Relaxed structures: Mg2AlTaN4

In Mg2AlTaN4, one N atom in 16 (site 3 of 3) was replaced by C, O or Se. All runs used one cell of 32 atoms, in which the atoms and the lattice relaxed.

Mg2AlTaN4 (Pmn21), relaxed in r2SCAN:
{"group": "Pmn2_1", "cell": {"a": 6.573, "b": 5.823, "c": 5.156}, "sites": [["Al", "2a", 0, 0.3328, 0.4921], ["Mg", "4b", 0.2498, 0.1669, 0.0006], ["N", "2a", 0, 0.3492, 0.1258], ["N", "2a", 0, 0.6389, 0.62], ["N", "4b", 0.2465, 0.1826, 0.5896], ["Ta", "2a", 0, 0.6586, 0.994]]}

Mg2AlTaN4 (Pmn21), relaxed in PBEsol:
{"group": "Pmn2_1", "cell": {"a": 6.582, "b": 5.831, "c": 5.137}, "sites": [["Al", "2a", 0, 0.3328, 0.493], ["Mg", "4b", 0.2498, 0.1669, 0.0014], ["N", "2a", 0, 0.3493, 0.1246], ["N", "2a", 0, 0.6392, 0.6196], ["N", "4b", 0.2469, 0.1825, 0.5888], ["Ta", "2a", 0, 0.6589, 0.9947]]}

C substituting for N (site 3 of 3) in Mg2AlTaN4 (Pmn21), 1 in 16, spin-polarized, relaxed in r2SCAN:
32
Lattice="0.0051 5.8393 5.1244 -0.0108 -5.8742 5.1641 6.6186 -0.0085 5.1407" pbc="T T T"
Mg 1.655 0.99 2.539
Al 0.004 -1.947 2.618
N 0.001 -2.06 4.518
N 3.297 -2.126 4.549
N 1.677 1.089 4.663
Mg 1.65 -0.95 5.077
Mg 4.953 -0.98 5.155
Al 3.315 1.933 5.176
N 3.321 -3.865 7.073
N 3.319 2.043 7.059
N 6.587 2.073 7.082
N 1.634 4.769 7.245
C 1.635 -1.107 7.322
N 5.019 -1.086 7.26
Mg 4.944 0.94 7.7
Mg 1.662 1.021 7.683
Ta 3.3 3.841 7.737
Ta 3.383 -2.071 7.773
N 6.596 3.782 9.646
N 3.33 -2.149 9.693
N 4.932 -4.809 9.834
N 1.671 1.041 9.822
N 4.941 1.043 9.822
Ta 6.605 -3.885 10.322
Mg 1.64 -1.014 10.261
Mg 4.973 -0.998 10.299
Al 3.309 1.915 10.315
Ta 6.609 1.976 10.306
N 6.61 2.098 12.233
N 4.947 -1.119 12.411
Mg 4.977 0.919 12.841
Al 6.549 -2.025 12.919

C substituting for N (site 3 of 3) in Mg2AlTaN4 (Pmn21), 1 in 16, spin-polarized, relaxed in PBEsol:
32
Lattice="0.0068 5.8521 5.1012 -0.0109 -5.8828 5.1358 6.6294 -0.0054 5.116" pbc="T T T"
Mg 1.657 0.992 2.52
Al 0.005 -1.949 2.596
N 0.001 -2.063 4.501
N 3.304 -2.125 4.528
N 1.677 1.089 4.648
Mg 1.653 -0.956 5.061
Mg 4.96 -0.978 5.122
Al 3.32 1.936 5.147
N 3.325 -3.869 7.044
N 3.325 2.051 7.033
N 6.596 2.078 7.052
N 5.026 -1.082 7.227
N 1.64 4.782 7.209
C 1.645 -1.103 7.303
Mg 1.665 1.022 7.644
Ta 3.387 -2.068 7.727
Mg 4.951 0.945 7.658
Ta 3.305 3.854 7.694
N 3.339 -2.15 9.649
N 6.608 3.794 9.606
N 4.942 -4.814 9.788
N 1.673 1.05 9.784
N 4.951 1.05 9.78
Mg 1.645 -1.011 10.194
Mg 4.981 -0.993 10.241
Ta 6.614 -3.888 10.266
Al 3.317 1.925 10.261
Ta 6.62 1.983 10.251
N 6.622 2.107 12.176
N 4.954 -1.113 12.353
Al 6.564 -2.019 12.843
Mg 4.987 0.928 12.771

O substituting for N (site 3 of 3) in Mg2AlTaN4 (Pmn21), 1 in 16, spin-polarized, relaxed in r2SCAN:
32
Lattice="0.0002 5.7999 5.1467 0.0116 -5.7799 5.1242 6.6472 0.004 5.1428" pbc="T T T"
Al 0.067 -1.962 2.633
Mg 1.676 0.994 2.579
N 3.33 -2.07 4.55
N 0.04 -2.019 4.526
N 1.695 1.075 4.701
Mg 1.682 -0.953 5.139
Ta 0.019 -3.828 5.159
Mg 4.985 -0.95 5.174
Ta 0.004 1.978 5.172
Al 3.327 1.965 5.166
N 3.319 -3.716 7.02
N 0.043 2.062 7.1
N 3.334 2.072 7.054
N 6.636 2.068 7.11
O 1.436 -1.109 7.229
N 5.131 -1.118 7.286
N 1.66 4.754 7.277
Ta 3.373 -1.886 7.686
Mg 1.713 0.932 7.662
Mg 4.956 0.933 7.684
Ta 3.33 3.852 7.762
N 3.319 -2.013 9.61
N 6.646 3.792 9.649
N 4.967 -4.69 9.806
N 1.694 1.061 9.784
N 4.976 1.083 9.814
Mg 5.002 -0.953 10.245
Mg 1.666 -0.948 10.302
Al 3.329 1.932 10.297
N 5.008 -1.021 12.374
Mg 4.976 1.022 12.831
Al 6.558 -1.954 12.898

O substituting for N (site 3 of 3) in Mg2AlTaN4 (Pmn21), 1 in 16, spin-polarized, relaxed in PBEsol:
32
Lattice="-0.0047 5.8126 5.129 0.0128 -5.7919 5.1059 6.6508 0.0008 5.1224" pbc="T T T"
Al 0.062 -1.967 2.62
Mg 1.674 0.99 2.567
N 3.335 -2.078 4.534
N 0.039 -2.021 4.517
N 1.689 1.08 4.685
Ta 0.02 -3.833 5.139
Mg 1.689 -0.95 5.108
Al 3.326 1.963 5.143
Mg 4.984 -0.95 5.151
N 3.325 -3.731 7.003
N 3.334 2.075 7.035
N 0.036 2.067 7.078
N 6.643 2.069 7.088
O 1.462 -1.108 7.214
N 5.115 -1.122 7.267
N 1.654 4.762 7.257
Ta 3.365 -1.905 7.645
Mg 1.706 0.947 7.635
Mg 4.96 0.937 7.651
Ta 3.33 3.861 7.73
N 3.315 -2.025 9.567
N 6.644 3.8 9.622
N 4.973 -4.701 9.775
N 1.689 1.064 9.756
N 4.977 1.081 9.78
Mg 4.999 -0.959 10.197
Mg 1.666 -0.95 10.262
Al 3.329 1.932 10.251
Ta 6.651 1.984 10.271
N 5.011 -1.024 12.328
Al 6.562 -1.96 12.849
Mg 4.979 1.017 12.783

Se substituting for N (site 3 of 3) in Mg2AlTaN4 (Pmn21), 1 in 16, relaxed in r2SCAN:
32
Lattice="0.0073 5.8852 5.2329 -0.0129 -5.8766 5.2232 6.745 0.0154 5.2248" pbc="T T T"
N 1.637 -1.066 2.229
Mg 1.706 1.067 2.518
Al 0.002 -1.985 2.632
Mg 1.685 -0.941 4.704
N 1.731 1.162 4.653
Mg 5.005 -0.98 5.275
Ta 0.023 1.972 5.268
Al 3.377 1.962 5.263
N 3.454 -3.85 7.156
N 0.016 2.123 7.204
N 3.393 2.056 7.164
Se 1.575 -0.971 7.253
N 6.653 2.08 7.25
N 5.166 -1.101 7.39
Ta 3.375 3.883 7.786
Mg 5.018 0.922 7.858
Ta 3.6 -2.124 8.001
Mg 1.707 1.341 8.037
N 3.408 3.733 9.712
N 6.718 -2.089 9.76
N 6.69 3.818 9.869
N 5.022 -4.79 9.99
N 3.412 -2.064 9.95
N 5.067 1.101 9.994
N 1.701 1.146 10.118
Ta 6.696 -3.86 10.532
Mg 1.658 -0.965 10.463
Mg 5.104 -0.951 10.49
Al 3.422 1.99 10.508
N 5.03 -1.062 12.592
Mg 5.106 0.961 13.09
Al 6.422 -2.116 13.243

Se substituting for N (site 3 of 3) in Mg2AlTaN4 (Pmn21), 1 in 16, relaxed in PBEsol:
32
Lattice="0.0065 5.8851 5.2172 -0.019 -5.8831 5.215 6.7475 0.0152 5.2083" pbc="T T T"
N 1.634 -1.072 2.224
Mg 1.709 1.065 2.503
Al -0.006 -1.994 2.618
N 1.73 1.154 4.641
Mg 1.68 -0.944 4.679
Mg 5.006 -0.979 5.248
Ta 0.022 1.962 5.247
Al 3.377 1.951 5.241
N 3.395 2.06 7.143
N 3.458 -3.842 7.167
Se 1.553 -0.956 7.229
N 0.012 2.113 7.179
N 6.658 2.07 7.232
N 5.151 -1.103 7.369
Mg 5.017 0.926 7.839
Ta 3.372 3.884 7.766
Ta 3.585 -2.102 7.963
Mg 1.707 1.358 8.036
N 6.717 -2.1 9.734
N 3.407 3.731 9.692
N 6.696 3.814 9.848
N 3.41 -2.083 9.899
N 5.02 -4.8 9.975
N 5.063 1.094 9.972
N 1.706 1.141 10.118
Mg 1.654 -0.973 10.436
Ta 6.694 -3.87 10.504
Mg 5.103 -0.961 10.459
Al 3.426 1.988 10.491
N 5.021 -1.067 12.562
Mg 5.117 0.957 13.061
Al 6.409 -2.132 13.212
